Relaxed structures: Li2Ga2S3Se

In Li2Ga2S3Se, a fraction x of the Ga atoms was replaced by Al. Every composition used one cell of 8 atoms with 2 of these sites, and the atoms and the lattice relaxed.

Li2Ga2S3Se (C2), relaxed in rVV10 (VASP):
{"group": "C2", "cell": {"a": 11.972, "b": 5.615, "c": 5.694, "beta": 117.69}, "sites": [["Ga", "4c", 0.1262, 0.4821, 0.3812], ["Li", "4c", 0.1332, 0.0003, 0.8696], ["S", "2b", 0, 0.2491, 0.5], ["S", "4c", 0.2497, 0.2342, 0.269], ["Se", "2a", 0, 0.7348, 0]]}

Li2Ga2S3Se (C2), relaxed in r2SCAN+D3(BJ)-ATM (our DFT code):
{"group": "C2", "cell": {"a": 11.751, "b": 5.581, "c": 5.65, "beta": 118.04}, "sites": [["Ga", "4c", 0.1264, 0.4827, 0.3814], ["Li", "4c", 0.1324, 0.9995, 0.8707], ["S", "2b", 0, 0.2553, 0.5], ["S", "4c", 0.2498, 0.2349, 0.2742], ["Se", "2a", 0, 0.7278, 0]]}

Li2Ga2S3Se (C2), relaxed in rMS-RPBEl (VASP):
{"group": "C2", "cell": {"a": 11.91, "b": 5.714, "c": 5.778, "beta": 118.21}, "sites": [["Ga", "4c", 0.1267, 0.4827, 0.3825], ["Li", "4c", 0.1311, 0.9998, 0.8735], ["S", "2b", 0, 0.2606, 0.5], ["S", "4c", 0.2497, 0.7359, 0.7198], ["Se", "2a", 0, 0.7198, 0]]}

Li2AlGaS3Se (P1), relaxed in PBEsol (our DFT code):
8
Lattice="-2.7654 -2.7968 -5.1534 -2.7674 2.7954 -5.1516 5.6659 -0.002 -0.0009" pbc="T T T"
Li -4.068 -0.003 -8.934
S -0.048 1.305 -7.717
Al -1.3 -0.103 -6.461
S 0.059 -1.361 -5.163
Se -2.762 1.267 -5.168
Ga 1.44 -0.096 -3.853
S 0.182 1.314 -2.56
Li 4.197 -0.002 -1.366

Li2AlGaS3Se (P1), relaxed in rVV10 (VASP):
8
Lattice="-2.7764 -2.8093 -5.257 -2.779 2.8074 -5.2546 5.6896 -0.0026 -0.0012" pbc="T T T"
Li -4.08 0 -9.111
S -0.031 1.299 -7.865
Al -1.303 -0.109 -6.593
S 0.048 -1.387 -5.273
Se -2.762 1.294 -5.276
Ga 1.445 -0.099 -3.931
S 0.164 1.33 -2.605
Li 4.209 -0.001 -1.394

Li2AlGaS3Se (P1), relaxed in r2SCAN+D3(BJ)-ATM (our DFT code):
8
Lattice="-2.7577 -2.7925 -5.1646 -2.7593 2.7905 -5.1627 5.6482 -0.0017 -0.0001" pbc="T T T"
Li -4.061 -0.005 -8.961
S -0.053 1.303 -7.732
Al -1.297 -0.103 -6.477
S 0.056 -1.353 -5.174
Se -2.752 1.256 -5.178
Ga 1.434 -0.096 -3.859
S 0.183 1.317 -2.566
Li 4.189 -0.004 -1.362

Li2Al2S3Se (C2), relaxed in r2SCAN (our DFT code):
{"group": "C2", "cell": {"a": 11.727, "b": 5.616, "c": 5.678, "beta": 118.17}, "sites": [["Al", "4c", 0.1272, 0.4824, 0.3829], ["Li", "4c", 0.1315, 0.9994, 0.871], ["S", "2b", 0, 0.2632, 0.5], ["S", "4c", 0.25, 0.2351, 0.2811], ["Se", "2a", 0, 0.72, 0]]}

Li2Al2S3Se (C2), relaxed in PBEsol (our DFT code):
{"group": "C2", "cell": {"a": 11.665, "b": 5.594, "c": 5.663, "beta": 118.26}, "sites": [["Al", "4c", 0.1269, 0.4823, 0.3824], ["Li", "4c", 0.1324, 0.9998, 0.8709], ["S", "2b", 0, 0.2596, 0.5], ["S", "4c", 0.2499, 0.2347, 0.2782], ["Se", "2a", 0, 0.7241, 0]]}

Li2Al2S3Se (C2), relaxed in rVV10 (VASP):
{"group": "C2", "cell": {"a": 11.82, "b": 5.613, "c": 5.682, "beta": 117.93}, "sites": [["Al", "4c", 0.1271, 0.4816, 0.3832], ["Li", "4c", 0.1324, 0.0003, 0.8704], ["S", "2b", 0, 0.2579, 0.5], ["S", "4c", 0.2499, 0.2346, 0.2769], ["Se", "2a", 0, 0.7261, 0]]}

Li2Al2S3Se (C2), relaxed in r2SCAN+D3(BJ)-ATM (our DFT code):
{"group": "C2", "cell": {"a": 11.681, "b": 5.58, "c": 5.643, "beta": 118.12}, "sites": [["Al", "4c", 0.1271, 0.4824, 0.3828], ["Li", "4c", 0.1317, 0.9994, 0.8711], ["S", "2b", 0, 0.261, 0.5], ["S", "4c", 0.25, 0.2351, 0.2791], ["Se", "2a", 0, 0.7223, 0]]}
